Relaxed structures: Mg3Cd2Zn3Se8

In Mg3Cd2Zn3Se8, every Se atom was replaced by S or Te. Each began in the structure of Mg3Cd2Zn3Se8, and the atoms and the lattice relaxed within its symmetry.

Mg3Cd2Zn3S8 (Cmm2), relaxed in PBEsol (VASP):
{"group": "Cmm2", "cell": {"a": 7.88, "b": 7.88, "c": 11.211}, "sites": [["Cd", "2a", 0, 0, 0.506], ["Cd", "2a", 0, 0, 0.9941], ["Mg", "2b", 0, 0.5, 0.508], ["Mg", "4c", 0.25, 0.25, 0.2457], ["S", "4d", 0.2375, 0.5, 0.8674], ["S", "4d", 0.2435, 0.5, 0.3734], ["S", "4e", 0, 0.2539, 0.6408], ["S", "4e", 0, 0.2648, 0.1184], ["Zn", "2b", 0, 0.5, 0.9918], ["Zn", "4c", 0.25, 0.25, 0.7543]]}

Mg3Cd2Zn3Te8 (Cmm2), relaxed in PBEsol (VASP):
{"group": "Cmm2", "cell": {"a": 8.9, "b": 8.903, "c": 12.701}, "sites": [["Cd", "2a", 0, 0, 0.5077], ["Cd", "2a", 0, 0, 0.994], ["Mg", "2b", 0, 0.5, 0.5081], ["Mg", "4c", 0.25, 0.25, 0.2455], ["Te", "4d", 0.2406, 0.5, 0.8686], ["Te", "4d", 0.2482, 0.5, 0.3757], ["Te", "4e", 0, 0.2507, 0.6404], ["Te", "4e", 0, 0.2628, 0.1152], ["Zn", "2b", 0, 0.5, 0.9901], ["Zn", "4c", 0.25, 0.25, 0.7546]]}

Mg3Cd2Zn3S8 (Cmm2), held on the lattice of Mg3Cd2Zn3Se8, relaxed in r2SCAN (VASP):
{"group": "Cmm2", "cell": {"a": 8.304, "b": 8.307, "c": 11.809}, "sites": [["Cd", "2a", 0, 0, 0.0062], ["Cd", "2a", 0, 0, 0.4934], ["Mg", "2b", 0, 0.5, 0.4932], ["Mg", "4c", 0.25, 0.25, 0.7538], ["S", "4d", 0.2363, 0.5, 0.8805], ["S", "4d", 0.2455, 0.5, 0.3604], ["S", "4e", 0, 0.2558, 0.6264], ["S", "4e", 0, 0.2622, 0.1322], ["Zn", "2b", 0, 0.5, 0.0076], ["Zn", "4c", 0.25, 0.25, 0.2465]]}

Mg3Cd2Zn3S8 (Cmm2), held on the lattice of Mg3Cd2Zn3Se8, relaxed in PBEsol (VASP):
{"group": "Cmm2", "cell": {"a": 8.269, "b": 8.271, "c": 11.773}, "sites": [["Cd", "2a", 0, 0, 0.5071], ["Cd", "2a", 0, 0, 0.9927], ["Mg", "2b", 0, 0.5, 0.5079], ["Mg", "4c", 0.25, 0.25, 0.2454], ["S", "4d", 0.2377, 0.5, 0.8679], ["S", "4d", 0.2455, 0.5, 0.3741], ["S", "4e", 0, 0.2529, 0.6408], ["S", "4e", 0, 0.2635, 0.1172], ["Zn", "2b", 0, 0.5, 0.9923], ["Zn", "4c", 0.25, 0.25, 0.7546]]}
